Relaxed structures: InGaZnO4

Biaxial strain was applied to InGaZnO4 in the (0001) plane. Positive strain is tensile. Indices refer to the conventional cell of the ordered crystal (R3m). The atoms and the rest of the lattice relaxed, so that the only stress is the imposed one.

InGaZnO4 (R3m), relaxed in PBE (SIESTA):
{"group": "R3m", "cell": {"a": 3.386, "c": 26.052}, "sites": [["Ga", "3a", 0, 0, 0.7873], ["In", "3a", 0, 0, 0.0028], ["O", "3a", 0, 0, 0.1218], ["O", "3a", 0, 0, 0.2951], ["O", "3a", 0, 0, 0.7111], ["O", "3a", 0, 0, 0.864], ["Zn", "3a", 0, 0, 0.218]]}

InGaZnO4 (R3m), -1.2% biaxial strain in the (0001) plane, relaxed in PBEsol (VASP):
{"group": "R3m", "cell": {"a": 3.278, "c": 26.098}, "sites": [["Ga", "3a", 0, 0, 0.7871], ["In", "3a", 0, 0, 0.0031], ["O", "3a", 0, 0, 0.1208], ["O", "3a", 0, 0, 0.2948], ["O", "3a", 0, 0, 0.7116], ["O", "3a", 0, 0, 0.8631], ["Zn", "3a", 0, 0, 0.2195]]}

InGaZnO4 (R3m), -1.2% biaxial strain in the (0001) plane, relaxed in PBE (SIESTA):
{"group": "R3m", "cell": {"a": 3.345, "c": 26.346}, "sites": [["Ga", "3a", 0, 0, 0.7872], ["In", "3a", 0, 0, 0.0029], ["O", "3a", 0, 0, 0.1214], ["O", "3a", 0, 0, 0.2949], ["O", "3a", 0, 0, 0.7114], ["O", "3a", 0, 0, 0.8634], ["Zn", "3a", 0, 0, 0.2187]]}

InGaZnO4 (R3m), +1.2% biaxial strain in the (0001) plane, relaxed in PBEsol (VASP):
{"group": "R3m", "cell": {"a": 3.357, "c": 25.497}, "sites": [["Ga", "3a", 0, 0, 0.2129], ["In", "3a", 0, 0, 0.9971], ["O", "3a", 0, 0, 0.1359], ["O", "3a", 0, 0, 0.289], ["O", "3a", 0, 0, 0.7045], ["O", "3a", 0, 0, 0.8786], ["Zn", "3a", 0, 0, 0.782]]}

InGaZnO4 (R3m), +1.2% biaxial strain in the (0001) plane, relaxed in PBE (SIESTA):
{"group": "R3m", "cell": {"a": 3.426, "c": 25.753}, "sites": [["Ga", "3a", 0, 0, 0.2127], ["In", "3a", 0, 0, 0.9974], ["O", "3a", 0, 0, 0.1355], ["O", "3a", 0, 0, 0.2892], ["O", "3a", 0, 0, 0.7046], ["O", "3a", 0, 0, 0.8778], ["Zn", "3a", 0, 0, 0.7828]]}

InGaZnO4 (R3m), +2.4% biaxial strain in the (0001) plane, relaxed in PBEsol (VASP):
{"group": "R3m", "cell": {"a": 3.397, "c": 25.195}, "sites": [["Ga", "3a", 0, 0, 0.2128], ["In", "3a", 0, 0, 0.9973], ["O", "3a", 0, 0, 0.1354], ["O", "3a", 0, 0, 0.2894], ["O", "3a", 0, 0, 0.7042], ["O", "3a", 0, 0, 0.8782], ["Zn", "3a", 0, 0, 0.7827]]}

InGaZnO4 (R3m), +2.4% biaxial strain in the (0001) plane, relaxed in PBE (SIESTA):
{"group": "R3m", "cell": {"a": 3.467, "c": 25.453}, "sites": [["Ga", "3a", 0, 0, 0.2126], ["In", "3a", 0, 0, 0.9977], ["O", "3a", 0, 0, 0.135], ["O", "3a", 0, 0, 0.2895], ["O", "3a", 0, 0, 0.7043], ["O", "3a", 0, 0, 0.8774], ["Zn", "3a", 0, 0, 0.7836]]}

InGaZnO4 (R3m), +2.4% biaxial strain in the (0001) plane, other dimensions held, relaxed in PBEsol (VASP):
{"group": "R3m", "cell": {"a": 3.397, "c": 25.8}, "sites": [["Ga", "3a", 0, 0, 0.2129], ["In", "3a", 0, 0, 0.997], ["O", "3a", 0, 0, 0.1362], ["O", "3a", 0, 0, 0.289], ["O", "3a", 0, 0, 0.7043], ["O", "3a", 0, 0, 0.8785], ["Zn", "3a", 0, 0, 0.782]]}

InGaZnO4 (R3m), +2.4% biaxial strain in the (0001) plane, other dimensions held, relaxed in PBE (SIESTA):
{"group": "R3m", "cell": {"a": 3.467, "c": 26.056}, "sites": [["Ga", "3a", 0, 0, 0.2127], ["In", "3a", 0, 0, 0.9973], ["O", "3a", 0, 0, 0.1358], ["O", "3a", 0, 0, 0.2891], ["O", "3a", 0, 0, 0.7045], ["O", "3a", 0, 0, 0.8775], ["Zn", "3a", 0, 0, 0.7831]]}
